Orthorhombic ZrTi2C from first principles

ZrTi2C was derived from ZrTi2O (Cmmm) by replacing O by C.

r2SCAN: meta-GGA DFT (our DFT code), gave the structure
HSE06: hybrid DFT (our DFT code), relaxed for itself

Computing times, on virtual CPUs of a shared AMD EPYC server
Method | k-points | One run
r2SCAN (our DFT code) | 10×10×13 | 71 s on 1 CPU
OFR2 (VASP) | 10×10×13 | not given
r2SCAN+rVV10+SOC (our DFT code) | 10×10×13 | 1.7 min on 2 CPUs
HSE06 (our DFT code) | 8×8×11 | 2.5 min on 6 CPUs
PBEsol+DMFT (w2dynamics) | 14×12×12 | not given
One run is the wall time to compute the 4-atom cell from scratch, at fixed geometry with those k-points, plus any analysis of its bands, orbitals and charges, which differs between methods. DMFT's k-points and times are for primitive cells, which can have fewer atoms, and one run covers its bands and all the iterations of its loop.

The formation energy's elemental references include diamond-cubic C. The plasma energy is the unscreened one, from the bands' slopes on the Fermi surface, which was sampled on a fine grid of its own, and not on the k-mesh. It is not the plasmon's energy, which is shifted by transitions between bands. Among metals that have been measured, Drude fits to optical data mostly come within 10% of such values for simple and noble metals. They are up to about 40% lower for transition metals and their compounds, and lower still for strongly correlated ones. The mean over directions is a root mean square. The resistivity is only the part that phonons cause in a perfect, ordered crystal, by the Boltzmann equation with harmonic phonons and no thermal expansion. In tests, half of 74 compounds measured 1.1 to 2 times r2SCAN's value, or 1.2 to 2.1 times PBEsol's, in part from their defects. A quarter measured more, carbides often several times as much, and a few about a third less than was computed. The mean over directions is the inverse of the mean conductivity, and is near a polycrystal's value. HSE06 tends to make a metal's bands too wide and its moments too large, so a GGA is often nearer to measurement.

Property | Method and value
Formation energy (eV/atom) | r2SCAN gives −0.522, HSE06 gives −0.509
Volume per atom (Å³) | r2SCAN gives 15.94, HSE06 gives 15.78
Resistivity from phonons at 300 K (mean over directions), in μΩ cm | r2SCAN gives 30.5
Drude plasma energy (mean over directions), in eV | r2SCAN gives 3.88

It has no band gap in r2SCAN, and the states at the Fermi level are mainly Ti d. It has none in HSE06 either. Dynamical mean-field theory (PBEsol+DMFT in w2dynamics; U = 4.6 eV and J = 0.57 eV on Ti d) describes the paramagnet at 600 K. Such results depend on U and J. The paramagnet is a Fermi liquid. It has a mass enhancement of 1.1 and no large unscreened d moment.

At 0 K, r2SCAN finds no imaginary vibration in a supercell of 108 atoms.

Orthorhombic, Cmmm (No. 65), with a = 4.705 Å, b = 8.760 Å, c = 3.093 Å
C 2b (0, 1/2, 0)
Ti 4j (0, 0.339, 1/2)
Zr 2a (0, 0, 0)